Computed properties of SrTaBr7 (P21/m)

SrTaBr7 was modelled from SrTaF7 (P21/m) by replacing F by Br.

How was it computed?
VASP relaxed the cell in r2SCAN, with PBE PAW potentials (Br, Sr_sv, Ta_pv), a 520 eV cutoff, Gaussian smearing of 0.02 eV. A copy was also relaxed with the hybrid HSE06 (VASP).

Computing times, on virtual CPUs of a shared Intel Xeon server
Method | k-points | One run
r2SCAN (VASP) | 4×3×3 | not given
r2SCAN (GPAW) | 4×3×3 | 20 min on 8 CPUs
r2SCAN+rVV10 (VASP) | 4×3×3 | not given
TASK (VASP) | 4×3×3 | not given
HSE06 (VASP) | 2×2×2 | not given
r2SCAN0 (VASP) | 2×2×2 | not given
One run is the wall time to compute the 18-atom cell from scratch, at fixed geometry with those k-points, plus any analysis of its bands, orbitals and charges, which differs between methods. Semilocal runs correct the energies, forces and stresses of HSE06 (VASP) for a coarse k-mesh, and a single run's time leaves them out.

An atom moved by 4.2 Å as the cell relaxed, so its bonds may not be those that it was built with. The cell's proportions changed by 47% as it relaxed. A machine-learned potential finds that this structure, once disturbed, distorts and gains at least 14 meV per atom. The formation energy's elemental references include the Br2 molecule. The HSE06 k-mesh is coarse, which can put its gap about 0.1 eV off.

Where are the atoms?
The crystal is monoclinic (P21/m). Its primitive cell in extended XYZ format, in Å:
18
Lattice="8.9354 0 -0.5278 0 9.3792 0 -1.6071 0 8.771" pbc="T T T"
Br 8.525 7.034 -0.297
Br -1.197 2.345 8.54
Br 1.426 7.034 5.375
Br 5.903 2.345 2.868
Br 5.107 7.034 2.036
Br 2.221 2.345 6.207
Br 7.319 5.271 5.493
Br 0.009 4.108 2.75
Br 0.009 0.581 2.75
Br 7.319 8.798 5.493
Br 6.247 0.558 -0.251
Br 1.081 8.821 8.494
Br 1.081 5.248 8.494
Br 6.247 4.131 -0.251
Sr 7.792 7.034 2.889
Sr -0.464 2.345 5.354
Ta -0.073 7.034 7.408
Ta 7.402 2.345 0.835

What does the calculation predict?
Property | Method and value
Band gap (eV) | r2SCAN gives 1.50, HSE06 gives 2.26
Formation energy (eV/atom) | r2SCAN gives −1.564, HSE06 gives −1.432
Volume per atom (Å³) | r2SCAN gives 40.39, HSE06 gives 42.39

In r2SCAN the gap is nearly direct; the valence edge is mainly Br p; the conduction edge is mainly Ta d. r2SCAN0 typically makes a semiconductor's gap 0.7 eV too wide. The hybrid r2SCAN0 in the program VASP disagrees on the band gap, giving 3.06 eV.

What is known of its stability?
At 0 K, the machine-learned potential PET-MAD-S 1.6 finds no imaginary vibration in a supercell of 36 atoms.